Crystal record: TaMo2PtSe8 (P2/m)

The starting structure is that of PtSe2 (P-3m1), with 1/2 of the Pt replaced by Mo and 1/4 of the Pt replaced by Ta in one ordered arrangement.

How was it computed?
The geometry is from r2SCAN+rVV10 (VASP, 500 eV cutoff) under symmetry constraints. Single-point runs followed with the hybrid HSE06 (VASP). Values from rev-vdW-DF2 (VASP) follow a separate relaxation.

Computing times, on virtual CPUs of a shared Intel Xeon server
Method | k-points | One run
r2SCAN+rVV10 (VASP) | 6×10×3 | 5.8 min on 16 CPUs
rev-vdW-DF2 (VASP) | 6×10×3 | 3.1 min on 12 CPUs
HSE06 (VASP) | 6×10×4 | 2.9 h on 16 CPUs
One run is the wall time to compute the 12-atom cell from scratch, at fixed geometry with those k-points, plus any analysis of its bands, orbitals and charges, which differs between methods. HSE06 (VASP) takes its exact exchange from every second k-point along each axis.

A machine-learned potential finds that this structure, once disturbed, distorts and gains at least 96 meV per atom. HSE06 tends to make a metal's bands too wide and its moments too large, so a GGA is often nearer to measurement. The density of states is a broadened average over interpolated bands, and can be 20% or more from the value at the Fermi level itself.

Where are the atoms?
The crystal is monoclinic (P2/m). Its primitive cell in extended XYZ format, in Å:
12
Lattice="5.9912 0 0.0185 0 3.4952 0 0.071 0 12.405" pbc="T T T"
Se 1.06 1.748 4.605
Se 1.998 0 1.597
Se 1.066 1.748 10.799
Se 2.055 0 7.771
Se 4.007 0 4.652
Se 4.996 1.748 1.624
Se 4.064 0 10.826
Se 5.002 1.748 7.819
Mo 0 0 0
Mo 2.996 1.748 0.009
Ta 0.036 0 6.202
Pt 3.031 1.748 6.212

What does the calculation predict?
Property | Method and value
Formation energy (eV/atom) | r2SCAN+rVV10 gives −0.494, rev-vdW-DF2 gives −0.422
Volume per atom (Å³) | r2SCAN+rVV10 gives 21.65, rev-vdW-DF2 gives 21.23
Density of states within 0.4 eV of E_F (states/eV per atom) | r2SCAN+rVV10 gives 0.57, HSE06 gives 0.39, rev-vdW-DF2 gives 0.61

It has no band gap in r2SCAN+rVV10, and the states at the Fermi level are mainly Mo d and Se p. It has none in HSE06 either. The tight-binding model GFN1-xTB disagrees on the volume per atom, giving 18.57 Å³.